Relaxed structures: NbPd3

In NbPd3, a fraction x of the Pd atoms was replaced by Ga. Every composition used one cell of 8 atoms with 6 of these sites, and the atoms and the lattice relaxed.

NbPd3 (Fmmm), relaxed in r2SCAN (our DFT code):
{"group": "Fmmm", "cell": {"a": 5.516, "b": 5.518, "c": 8.025}, "sites": [["Nb", "4a", 0, 0, 0], ["Pd", "4b", 0, 0, 0.5], ["Pd", "8f", 0.25, 0.25, 0.25]]}

NbPd3 (Fmmm), relaxed in PBEsol (our DFT code):
{"group": "Fmmm", "cell": {"a": 5.483, "b": 5.484, "c": 7.965}, "sites": [["Nb", "4a", 0, 0, 0], ["Pd", "4b", 0, 0, 0.5], ["Pd", "8f", 0.25, 0.25, 0.25]]}

NbPd3 (started in Fmmm), relaxed in OFR2 (VASP):
{"group": "I4/mmm", "cell": {"a": 3.882, "c": 7.972}, "sites": [["Nb", "2a", 0, 0, 0], ["Pd", "2b", 0, 0, 0.5], ["Pd", "4d", 0, 0.5, 0.25]]}

NbPd3 (Fmmm), relaxed in r2SCAN+SOC (our DFT code):
{"group": "Fmmm", "cell": {"a": 5.517, "b": 5.518, "c": 8.024}, "sites": [["Nb", "4a", 0, 0, 0], ["Pd", "4b", 0, 0, 0.5], ["Pd", "8f", 0.25, 0.25, 0.25]]}

NbPd3 (Fmmm), relaxed in HSEsol (our DFT code):
{"group": "Fmmm", "cell": {"a": 5.452, "b": 5.454, "c": 7.935}, "sites": [["Nb", "4a", 0, 0, 0], ["Pd", "4b", 0, 0, 0.5], ["Pd", "8f", 0.25, 0.25, 0.25]]}

NbPd3 (Fmmm), relaxed in HSE06 (our DFT code):
{"group": "Fmmm", "cell": {"a": 5.497, "b": 5.5, "c": 8.003}, "sites": [["Nb", "4a", 0, 0, 0], ["Pd", "4b", 0, 0, 0.5], ["Pd", "8f", 0.25, 0.25, 0.25]]}

NbGaPd2 (F222), relaxed in r2SCAN (our DFT code):
{"group": "F222", "cell": {"a": 5.807, "b": 5.814, "c": 7.313}, "sites": [["Ga", "4c", 0.25, 0.25, 0.25], ["Nb", "4a", 0, 0, 0], ["Pd", "4b", 0, 0, 0.5], ["Pd", "4d", 0.25, 0.25, 0.75]]}

NbGaPd2 (F222), relaxed in PBEsol (our DFT code):
{"group": "F222", "cell": {"a": 5.769, "b": 5.776, "c": 7.269}, "sites": [["Ga", "4c", 0.25, 0.25, 0.25], ["Nb", "4a", 0, 0, 0], ["Pd", "4b", 0, 0, 0.5], ["Pd", "4d", 0.25, 0.25, 0.75]]}

NbGaPd2 (F222), relaxed in r2SCAN+SOC (our DFT code):
{"group": "F222", "cell": {"a": 5.807, "b": 5.812, "c": 7.314}, "sites": [["Ga", "4c", 0.25, 0.25, 0.25], ["Nb", "4a", 0, 0, 0], ["Pd", "4b", 0, 0, 0.5], ["Pd", "4d", 0.25, 0.25, 0.75]]}

Nb2Ga3Pd3 (C222), unstable to distortion according to a learned potential, relaxed in PBEsol (our DFT code):
{"group": "C222", "cell": {"a": 5.654, "b": 7.731, "c": 5.61}, "sites": [["Ga", "2b", 0, 0.5, 0], ["Ga", "4k", 0.25, 0.25, 0.7389], ["Nb", "2a", 0, 0, 0], ["Nb", "2c", 0, 0.5, 0.5], ["Pd", "2d", 0, 0, 0.5], ["Pd", "4k", 0.25, 0.25, 0.2474]]}

Nb2Ga3Pd3 (C222), unstable to distortion according to a learned potential, relaxed in OFR2 (VASP):
{"group": "C222", "cell": {"a": 5.65, "b": 7.745, "c": 5.603}, "sites": [["Ga", "2b", 0, 0.5, 0], ["Ga", "4k", 0.25, 0.25, 0.7386], ["Nb", "2a", 0, 0, 0], ["Nb", "2c", 0, 0.5, 0.5], ["Pd", "2d", 0, 0, 0.5], ["Pd", "4k", 0.25, 0.25, 0.2472]]}

Nb2Ga3Pd3 (C222), unstable to distortion according to a learned potential, relaxed in r2SCAN+SOC (our DFT code):
{"group": "C222", "cell": {"a": 5.695, "b": 7.777, "c": 5.638}, "sites": [["Ga", "2b", 0, 0.5, 0], ["Ga", "4k", 0.25, 0.25, 0.739], ["Nb", "2a", 0, 0, 0], ["Nb", "2c", 0, 0.5, 0.5], ["Pd", "2d", 0, 0, 0.5], ["Pd", "4k", 0.25, 0.25, 0.2469]]}

Nb2Ga3Pd3 (C222), unstable to distortion according to a learned potential, relaxed in HSEsol (our DFT code):
{"group": "C222", "cell": {"a": 5.744, "b": 7.486, "c": 5.644}, "sites": [["Ga", "2b", 0, 0.5, 0], ["Ga", "4k", 0.25, 0.25, 0.73], ["Nb", "2a", 0, 0, 0], ["Nb", "2c", 0, 0.5, 0.5], ["Pd", "2d", 0, 0, 0.5], ["Pd", "4k", 0.25, 0.25, 0.2388]]}

Nb2Ga5Pd (C222), relaxed in PBEsol (our DFT code):
{"group": "C222", "cell": {"a": 5.294, "b": 8.777, "c": 5.337}, "sites": [["Ga", "2a", 0, 0, 0], ["Ga", "2c", 0, 0.5, 0.5], ["Ga", "2d", 0, 0, 0.5], ["Ga", "4k", 0.25, 0.25, 0.2302], ["Nb", "4k", 0.25, 0.25, 0.7317], ["Pd", "2b", 0, 0.5, 0]]}

Nb2Ga5Pd (C222), relaxed in r2SCAN+SOC (our DFT code):
{"group": "C222", "cell": {"a": 5.314, "b": 8.859, "c": 5.357}, "sites": [["Ga", "2a", 0, 0, 0], ["Ga", "2c", 0, 0.5, 0.5], ["Ga", "2d", 0, 0, 0.5], ["Ga", "4k", 0.25, 0.25, 0.2305], ["Nb", "4k", 0.25, 0.25, 0.732], ["Pd", "2b", 0, 0.5, 0]]}

NbGa3 (started in I4/mmm), relaxed in OFR2 (VASP):
{"group": "Fmmm", "cell": {"a": 5.329, "b": 5.33, "c": 8.678}, "sites": [["Ga", "4b", 0, 0, 0.5], ["Ga", "8f", 0.25, 0.25, 0.25], ["Nb", "4a", 0, 0, 0]]}

NbGa3 (I4/mmm), relaxed in r2SCAN+SOC (our DFT code):
{"group": "I4/mmm", "cell": {"a": 3.791, "c": 8.72}, "sites": [["Ga", "2b", 0, 0, 0.5], ["Ga", "4d", 0, 0.5, 0.25], ["Nb", "2a", 0, 0, 0]]}
